Relaxed structures: V5B2Si

A uniaxial stress strained V5B2Si along [100]. Positive strain is tensile. The atoms and the rest of the lattice relaxed, so that the only stress is the imposed one.

V5B2Si (I4/mcm), -1.2% uniaxial strain along [100], relaxed in r2SCAN (VASP):
{"group": "Ibam", "cell": {"a": 5.689, "b": 5.768, "c": 10.738}, "sites": [["B", "8j", 0.1156, 0.3851, 0], ["Si", "4a", 0, 0, 0.25], ["V", "4c", 0, 0, 0], ["V", "16k", 0.1692, 0.3301, 0.3628]]}

V5B2Si (I4/mcm), -1.2% uniaxial strain along [100], relaxed in PBEsol (GPAW):
{"group": "Ibam", "cell": {"a": 5.67, "b": 5.75, "c": 10.714}, "sites": [["B", "8j", 0.1161, 0.3847, 0], ["Si", "4a", 0, 0, 0.25], ["V", "4c", 0, 0, 0], ["V", "16k", 0.169, 0.3302, 0.363]]}

V5B2Si (I4/mcm), +1.2% uniaxial strain along [100], relaxed in r2SCAN (VASP):
{"group": "Ibam", "cell": {"a": 5.748, "b": 5.827, "c": 10.677}, "sites": [["B", "8j", 0.1155, 0.3854, 0.5], ["Si", "4a", 0, 0, 0.25], ["V", "4c", 0, 0, 0], ["V", "16k", 0.1694, 0.3299, 0.1373]]}

V5B2Si (I4/mcm), +1.2% uniaxial strain along [100], relaxed in PBEsol (GPAW):
{"group": "Ibam", "cell": {"a": 5.729, "b": 5.808, "c": 10.651}, "sites": [["B", "8j", 0.116, 0.3849, 0.5], ["Si", "4a", 0, 0, 0.25], ["V", "4c", 0, 0, 0], ["V", "16k", 0.1691, 0.3301, 0.1372]]}

V5B2Si (I4/mcm), +2.4% uniaxial strain along [100], relaxed in r2SCAN (VASP):
{"group": "Ibam", "cell": {"a": 5.738, "b": 5.896, "c": 10.649}, "sites": [["B", "8j", 0.1158, 0.386, 0.5], ["Si", "4a", 0, 0, 0.25], ["V", "4c", 0, 0, 0], ["V", "16k", 0.1691, 0.3294, 0.1374]]}

V5B2Si (I4/mcm), +2.4% uniaxial strain along [100], relaxed in PBEsol (GPAW):
{"group": "Ibam", "cell": {"a": 5.719, "b": 5.877, "c": 10.622}, "sites": [["B", "8j", 0.1164, 0.3856, 0.5], ["Si", "4a", 0, 0, 0.25], ["V", "4c", 0, 0, 0], ["V", "16k", 0.1689, 0.3296, 0.1372]]}

V5B2Si (I4/mcm), +2.4% uniaxial strain along [100], other dimensions held, relaxed in r2SCAN (VASP):
{"group": "Ibam", "cell": {"a": 5.758, "b": 5.896, "c": 10.707}, "sites": [["B", "8j", 0.1156, 0.386, 0.5], ["Si", "4a", 0, 0, 0.25], ["V", "4c", 0, 0, 0], ["V", "16k", 0.1694, 0.3294, 0.1371]]}

V5B2Si (I4/mcm), +2.4% uniaxial strain along [100], other dimensions held, relaxed in PBEsol (GPAW):
{"group": "Ibam", "cell": {"a": 5.739, "b": 5.877, "c": 10.682}, "sites": [["B", "8j", 0.1161, 0.3856, 0.5], ["Si", "4a", 0, 0, 0.25], ["V", "4c", 0, 0, 0], ["V", "16k", 0.1691, 0.3296, 0.1369]]}
